BaRhAsO6 (P-31c)

This crystal was built from BaRhBiO6 (P312) by rearranging the Rh and Bi atoms into a pattern of space group P-31c, then replacing Bi by As.

VASP relaxed the cell in r2SCAN, with PBE PAW potentials (O, As, Rh_pv, Ba_sv_GW), a 520 eV cutoff, Gaussian smearing of 0.1 eV. That geometry also served for the hybrid HSE06 (VASP). A copy was also relaxed with PBEsol (VASP).

Computing times, on virtual CPUs of a shared Intel Xeon server
Method | k-points | One run
r2SCAN (VASP) | 7×7×3 | not given
PBEsol (VASP) | 7×7×3 | not given
MS0 (VASP) | 7×7×3 | not given
HSE06 (VASP) | 4×4×2 | not given
PBEsol+DMFT (w2dynamics) | 8×8×4 | 20 min on 8 CPUs
One run is the wall time to compute the 18-atom cell from scratch, at fixed geometry with those k-points, plus any analysis of its bands, orbitals and charges, which differs between methods. DMFT's k-points and times are for primitive cells, which can have fewer atoms, and one run covers its bands and all the iterations of its loop.

Bulk BaRhAsO6 was computed with parallel spins. At its relaxed geometry under PBEsol, one antiparallel start ends within 15 meV per magnetic atom, so the true order is left open.

data_BaRhAsO6
_symmetry_space_group_name_H-M 'P-31c'
_symmetry_Int_Tables_number 163
_cell_length_a 5.073
_cell_length_b 5.073
_cell_length_c 11.546
_cell_angle_alpha 90
_cell_angle_beta 90
_cell_angle_gamma 120
loop_
_atom_site_label
_atom_site_fract_x
_atom_site_fract_y
_atom_site_fract_z
O1 0.016 0.3969 0.3427
Rh1 0.6667 0.3333 0.25
As1 0.3333 0.6667 0.25
Ba1 0 0 0

Ba has 6 O at 2.68 Å; As has 6 O at 1.85 Å; Rh has 6 O at 1.95 Å.

Property | r2SCAN | HSE06 | PBEsol
Band gap (eV) | 0.36 | 1.58 | 0.00
Formation energy (eV/atom) | −1.668 | n/a | −1.584
Spin moment per atom (μB) | 0.22 | 0.22 | 0.22
Volume per atom (Å³) | 14.29 | n/a | 14.17
Harmonic-mean electron mass (m_e) | 2.884 | n/a | n/a

In r2SCAN the valence edge is mainly Rh d and O p; the conduction edge is mainly Rh d and O p. Dynamical mean-field theory (PBEsol+DMFT in w2dynamics; U = 4.5 eV and J = 0.67 eV on Rh d; a static U of 2 eV on As p and 8 eV on O p) describes the paramagnet at 600 K. Such results depend on U and J, and a gap is typically 0.6 eV off. The paramagnet is an insulator, whose states are 54% Rh d just below the gap and 61% just above. It has a gap of about 0.3 eV and unscreened d moments of up to 1.3 μB.

At 0 K, the machine-learned potential MACE-MPA-0 finds no imaginary vibration in a supercell of 72 atoms.